Relaxed structures: AlPS3Se

Biaxial strain was applied to AlPS3Se in the (001) plane. Positive strain is tensile. Indices refer to the conventional cell of the ordered crystal (P1). On the tetragonal axes of the simpler crystal in which S and Se aren't told apart, (001) is of the type {001}. The atoms and the rest of the lattice relaxed, so that the only stress is the imposed one.

AlPS3Se (P1), relaxed in MS-PBEl (VASP):
6
Lattice="0.011 -5.7986 0.0016 5.9265 -0.0019 0.0117 -2.854 2.8899 4.4026" pbc="T T T"
Se 1.71 -4.498 1.103
S 4.349 -1.211 1.143
P 3.078 -0.02 2.236
S 1.879 -1.298 3.312
S -1.656 1.274 3.3
Al 3.08 -2.914 4.406

AlPS3Se (P1), -0.8% biaxial strain in the (001) plane, relaxed in r2SCAN (our DFT code):
6
Lattice="0.0056 -5.5952 0.0011 5.6999 0.0033 0.0051 -2.7472 2.7864 4.4513" pbc="T T T"
Se 1.647 -4.259 1.107
S 4.182 -1.245 1.152
P 2.956 -0.018 2.256
S 1.717 -1.244 3.343
S -1.515 1.225 3.337
Al 2.954 -2.809 4.449

AlPS3Se (P1), -0.8% biaxial strain in the (001) plane, relaxed in PBEsol (our DFT code):
6
Lattice="0.0087 -5.5164 -0.0015 5.6195 0 0.0001 -2.7139 2.7508 4.4015" pbc="T T T"
Se 1.647 -4.141 1.07
S 4.115 -1.285 1.132
P 2.911 -0.022 2.225
S 1.631 -1.215 3.308
S -1.447 1.197 3.314
Al 2.907 -2.767 4.391

AlPS3Se (P1), -0.8% biaxial strain in the (001) plane, relaxed in MS-PBEl (VASP):
6
Lattice="0.0107 -5.7524 0.0002 5.8792 -0.0016 0.011 -2.8314 2.8678 4.4391" pbc="T T T"
Se 1.697 -4.447 1.111
S 4.316 -1.215 1.156
P 3.053 -0.02 2.254
S 1.849 -1.287 3.334
S -1.63 1.265 3.324
Al 3.055 -2.89 4.441

AlPS3Se (P1), +0.8% biaxial strain in the (001) plane, relaxed in r2SCAN (our DFT code):
6
Lattice="0.0057 -5.6854 0.0037 5.7919 0.0033 0.0059 -2.7911 2.8294 4.3716" pbc="T T T"
Se 1.672 -4.355 1.088
S 4.246 -1.239 1.122
P 3.004 -0.019 2.217
S 1.773 -1.266 3.291
S -1.564 1.242 3.284
Al 3.003 -2.855 4.373

AlPS3Se (P1), +0.8% biaxial strain in the (001) plane, relaxed in PBEsol (our DFT code):
6
Lattice="0.0088 -5.6054 0.0017 5.7102 0 0.0003 -2.7575 2.7926 4.3196" pbc="T T T"
Se 1.67 -4.236 1.053
S 4.179 -1.279 1.102
P 2.958 -0.022 2.184
S 1.686 -1.238 3.253
S -1.495 1.213 3.26
Al 2.956 -2.813 4.313

AlPS3Se (P1), +0.8% biaxial strain in the (001) plane, relaxed in MS-PBEl (VASP):
6
Lattice="0.0108 -5.8452 0.0029 5.974 -0.0016 0.0125 -2.8764 2.9119 4.3665" pbc="T T T"
Se 1.722 -4.549 1.094
S 4.383 -1.206 1.129
P 3.103 -0.02 2.219
S 1.91 -1.309 3.29
S -1.683 1.283 3.276
Al 3.106 -2.938 4.372

AlPS3Se (P1), +1.6% biaxial strain in the (001) plane, relaxed in r2SCAN (our DFT code):
6
Lattice="0.0057 -5.7305 0.0053 5.8378 0.0034 0.0072 -2.8123 2.8507 4.3311" pbc="T T T"
Se 1.683 -4.404 1.08
S 4.278 -1.236 1.107
P 3.029 -0.019 2.198
S 1.803 -1.277 3.267
S -1.587 1.251 3.257
Al 3.029 -2.879 4.335

AlPS3Se (P1), +1.6% biaxial strain in the (001) plane, relaxed in PBEsol (our DFT code):
6
Lattice="0.0089 -5.6498 0.0033 5.7555 0 0.0005 -2.7791 2.8135 4.2798" pbc="T T T"
Se 1.682 -4.284 1.045
S 4.211 -1.275 1.087
P 2.982 -0.022 2.165
S 1.714 -1.25 3.226
S -1.519 1.222 3.234
Al 2.98 -2.837 4.275

AlPS3Se (P1), +1.6% biaxial strain in the (001) plane, relaxed in MS-PBEl (VASP):
6
Lattice="0.0109 -5.8916 0.004 6.0215 -0.0016 0.0133 -2.8987 2.9342 4.3312" pbc="T T T"
Se 1.735 -4.601 1.085
S 4.417 -1.202 1.116
P 3.128 -0.02 2.201
S 1.941 -1.319 3.269
S -1.709 1.292 3.252
Al 3.132 -2.962 4.338

AlPS3Se (P1), +1.6% biaxial strain in the (001) plane, other dimensions held, relaxed in r2SCAN (our DFT code):
6
Lattice="0.0057 -5.7305 0.0024 5.8378 0.0034 0.0056 -2.8135 2.8529 4.4107" pbc="T T T"
Se 1.683 -4.413 1.098
S 4.283 -1.224 1.136
P 3.028 -0.018 2.236
S 1.81 -1.279 3.315
S -1.601 1.254 3.312
Al 3.027 -2.877 4.41

AlPS3Se (P1), +1.6% biaxial strain in the (001) plane, other dimensions held, relaxed in PBEsol (our DFT code):
6
Lattice="0.0089 -5.6498 0 5.7555 0 0 -2.7796 2.8161 4.3604" pbc="T T T"
Se 1.68 -4.293 1.064
S 4.217 -1.262 1.117
P 2.982 -0.02 2.204
S 1.723 -1.253 3.275
S -1.532 1.226 3.29
Al 2.979 -2.834 4.351

AlPS3Se (P1), +1.6% biaxial strain in the (001) plane, other dimensions held, relaxed in MS-PBEl (VASP):
6
Lattice="0.0109 -5.8916 0.0016 6.0215 -0.0016 0.012 -2.8997 2.9361 4.4024" pbc="T T T"
Se 1.733 -4.609 1.104
S 4.421 -1.191 1.141
P 3.128 -0.019 2.236
S 1.949 -1.322 3.312
S -1.72 1.296 3.301
Al 3.13 -2.96 4.406
